Relaxed structures: InGaAlP3

The Al and In atoms of InGaAlP3 were arranged in different patterns on the sites that they share. All patterns used one cell of 12 atoms with 4 of these sites, and the atoms and the lattice relaxed.

InGaAlP3 (Cm), Cm order with 71% unlike pairs, relaxed in PBE (VASP):
{"group": "Cm", "cell": {"a": 13.247, "b": 3.989, "c": 5.661, "beta": 115.27}, "sites": [["Al", "2a", 0.1644, 0.5, 0.6643], ["Ga", "2a", 0.0024, 0, 0.003], ["In", "2a", 0.3333, 0, 0.3342], ["P", "2a", 0.009, 0.5, 0.7715], ["P", "2a", 0.158, 0, 0.4229], ["P", "2a", 0.3329, 0.5, 0.0543]]}

InGaAlP3 (Cm), Cm order with 57% unlike pairs, relaxed in PBE (VASP):
{"group": "Cm", "cell": {"a": 6.924, "b": 11.996, "c": 6.925, "beta": 109.51}, "sites": [["Al", "4b", 0.4979, 0.1637, 0.003], ["Ga", "2a", 0.4991, 0, 0.5026], ["Ga", "2a", 0.4991, 0.5, 0.0042], ["In", "4b", 0.4996, 0.3322, 0.5051], ["P", "2a", 0.1228, 0.5, 0.8746], ["P", "2a", 0.1362, 0, 0.37], ["P", "4b", 0.1124, 0.3427, 0.3662], ["P", "4b", 0.129, 0.1683, 0.8972]]}
